Relaxed structures: Au2ZnSiTe4

In Au2ZnSiTe4, every Zn atom was replaced by Ca, Cd or Hg. Each began in the structure of Au2ZnSiTe4, and the atoms and the lattice relaxed within its symmetry.

Au2ZnSiTe4 (I-42m), relaxed in vdW-DF3-opt2 (Quantum ESPRESSO):
{"group": "I-42m", "cell": {"a": 6.157, "c": 12.583}, "sites": [["Au", "4d", 0, 0.5, 0.25], ["Si", "2b", 0, 0, 0.5], ["Te", "8i", 0.2422, 0.2422, 0.6199], ["Zn", "2a", 0, 0, 0]]}

Au2ZnSiTe4 (I-42m), relaxed in LDA+U (VASP):
{"group": "I-42m", "cell": {"a": 6.063, "c": 12.188}, "sites": [["Au", "4d", 0, 0.5, 0.25], ["Si", "2b", 0, 0, 0.5], ["Te", "8i", 0.2453, 0.2453, 0.6204], ["Zn", "2a", 0, 0, 0]]}

Au2ZnSiTe4 (I-42m), relaxed in PBE0 (our DFT code):
{"group": "I-42m", "cell": {"a": 6.13, "c": 12.498}, "sites": [["Au", "4d", 0, 0.5, 0.25], ["Si", "2b", 0, 0, 0.5], ["Te", "8i", 0.2385, 0.2385, 0.6189], ["Zn", "2a", 0, 0, 0]]}

Au2CaSiTe4 (I-42m), unstable to distortion according to a learned potential, relaxed in PBEsol (our DFT code):
{"group": "I-42m", "cell": {"a": 6.659, "c": 11.36}, "sites": [["Au", "4d", 0, 0.5, 0.25], ["Ca", "2a", 0, 0, 0], ["Si", "2b", 0, 0, 0.5], ["Te", "8i", 0.216, 0.216, 0.632]]}

Au2CaSiTe4 (I-42m), unstable to distortion according to a learned potential, relaxed in LDA+U (VASP):
{"group": "I-42m", "cell": {"a": 6.603, "c": 11.292}, "sites": [["Au", "4d", 0, 0.5, 0.25], ["Ca", "2a", 0, 0, 0], ["Si", "2b", 0, 0, 0.5], ["Te", "8i", 0.2174, 0.2174, 0.632]]}

Au2CaSiTe4 (I-42m), unstable to distortion according to a learned potential, relaxed in PBE0 (our DFT code):
{"group": "I-42m", "cell": {"a": 6.694, "c": 11.544}, "sites": [["Au", "4d", 0, 0.5, 0.25], ["Ca", "2a", 0, 0, 0], ["Si", "2b", 0, 0, 0.5], ["Te", "8i", 0.2139, 0.2139, 0.6297]]}

Au2CaSiTe4 (I-42m), unstable to distortion according to a learned potential, relaxed in HSE06 (VASP):
{"group": "I-42m", "cell": {"a": 6.691, "c": 11.552}, "sites": [["Au", "4d", 0, 0.5, 0.25], ["Ca", "2a", 0, 0, 0], ["Si", "2b", 0, 0, 0.5], ["Te", "8i", 0.2138, 0.2138, 0.6302]]}

Au2CdSiTe4 (I-42m), relaxed in LDA+U (VASP):
{"group": "I-42m", "cell": {"a": 6.233, "c": 12.154}, "sites": [["Au", "4d", 0, 0.5, 0.25], ["Cd", "2a", 0, 0, 0], ["Si", "2b", 0, 0, 0.5], ["Te", "8i", 0.2318, 0.2318, 0.626]]}

Au2CdSiTe4 (I-42m), relaxed in PBE0 (our DFT code):
{"group": "I-42m", "cell": {"a": 6.312, "c": 12.348}, "sites": [["Au", "4d", 0, 0.5, 0.25], ["Cd", "2a", 0, 0, 0], ["Si", "2b", 0, 0, 0.5], ["Te", "8i", 0.2275, 0.2275, 0.6235]]}

Au2HgSiTe4 (I-42m), relaxed in vdW-DF3-opt2 (Quantum ESPRESSO):
{"group": "I-42m", "cell": {"a": 6.401, "c": 12.282}, "sites": [["Au", "4d", 0, 0.5, 0.25], ["Hg", "2a", 0, 0, 0], ["Si", "2b", 0, 0, 0.5], ["Te", "8i", 0.2285, 0.2285, 0.6261]]}

Au2HgSiTe4 (I-42m), relaxed in LDA+U (VASP):
{"group": "I-42m", "cell": {"a": 6.26, "c": 12.091}, "sites": [["Au", "4d", 0, 0.5, 0.25], ["Hg", "2a", 0, 0, 0], ["Si", "2b", 0, 0, 0.5], ["Te", "8i", 0.2312, 0.2312, 0.6269]]}

Au2CdSiTe4 (I-42m), held on the lattice of Au2ZnSiTe4, relaxed in r2SCAN (our DFT code):
{"group": "I-42m", "cell": {"a": 6.131, "c": 12.512}, "sites": [["Au", "4d", 0, 0.5, 0.25], ["Cd", "2a", 0, 0, 0], ["Si", "2b", 0, 0, 0.5], ["Te", "8i", 0.2299, 0.2299, 0.6238]]}

Au2CdSiTe4 (I-42m), held on the lattice of Au2ZnSiTe4, relaxed in PBEsol (our DFT code):
{"group": "I-42m", "cell": {"a": 6.113, "c": 12.322}, "sites": [["Au", "4d", 0, 0.5, 0.25], ["Cd", "2a", 0, 0, 0], ["Si", "2b", 0, 0, 0.5], ["Te", "8i", 0.2315, 0.2315, 0.6249]]}

Au2CdSiTe4 (I-42m), held on the lattice of Au2ZnSiTe4, relaxed in LDA+U (VASP):
{"group": "I-42m", "cell": {"a": 6.062, "c": 12.188}, "sites": [["Au", "4d", 0, 0.5, 0.25], ["Cd", "2a", 0, 0, 0], ["Si", "2b", 0, 0, 0.5], ["Te", "8i", 0.2328, 0.2328, 0.6251]]}

Au2CdSiTe4 (I-42m), held on the lattice of Au2ZnSiTe4, relaxed in PBE0 (our DFT code):
{"group": "I-42m", "cell": {"a": 6.13, "c": 12.498}, "sites": [["Au", "4d", 0, 0.5, 0.25], ["Cd", "2a", 0, 0, 0], ["Si", "2b", 0, 0, 0.5], ["Te", "8i", 0.2292, 0.2292, 0.6231]]}

Au2CdSiTe4 (I-42m), held on the lattice of Au2ZnSiTe4, relaxed in HSE06 (VASP):
{"group": "I-42m", "cell": {"a": 6.13, "c": 12.494}, "sites": [["Au", "4d", 0, 0.5, 0.25], ["Cd", "2a", 0, 0, 0], ["Si", "2b", 0, 0, 0.5], ["Te", "8i", 0.229, 0.229, 0.6235]]}
